Crystal record: CoNi2Sn4 (R-3m)

CoNi2Sn4 was derived from PdNi2Ge4 (R-3m) by replacing Pd by Co, then replacing Ge by Sn.

How was it computed?
r2SCAN: meta-GGA DFT (VASP), gave the structure
PBEsol: plane-wave DFT (VASP), relaxed for itself
MACE-MPA-0: machine-learned potential, relaxed for itself

Computing times, on virtual CPUs of a shared Intel Xeon server
Method | k-points | One run
r2SCAN (VASP) | 12×12×12 | 3.9 min on 16 CPUs
PBEsol (VASP) | 12×12×12 | 2.9 min on 8 CPUs
MACE-MPA-0 | n/a | under 1 s on 1 CPU
One run is the wall time to compute the 7-atom cell from scratch, at fixed geometry with those k-points, plus any analysis of its bands, orbitals and charges, which differs between methods.

The properties listed below are for a state with no moment on Co or Ni. The density of states is a broadened average over interpolated bands, and can be 20% or more from the value at the Fermi level itself.

Where are the atoms?
The crystal is trigonal (R-3m). Its primitive cell in fractional coordinates:
a, b, c = 4.07, 4.07, 9.174 Å; α, β, γ = 90°, 102.82°, 120°
Ni 0.1882 0.0941 0.2824
Ni 0.8118 0.9059 0.7176
Sn 0.4026 0.2013 0.6039
Sn 0.5974 0.7987 0.3961
Sn 0.7547 0.3774 0.1321
Sn 0.2453 0.6226 0.8679
Co 0 0 0

What does the calculation predict?
Method | Formation energy (eV/atom) | Volume per atom (Å³) | Bulk modulus (GPa) | Density of states at E_F (states/eV per atom)
r2SCAN | −0.065 | 18.17 | n/a | 0.48
PBEsol | −0.200 | 17.89 | n/a | 0.49
MACE-MPA-0 | −0.124 | 18.75 | 99 | n/a

It has no band gap in r2SCAN, and the states at the Fermi level are mainly Co d and Ni d.

What is known of its stability?
At 0 K, MACE-MPA-0 finds no imaginary vibration in a supercell of 28 atoms.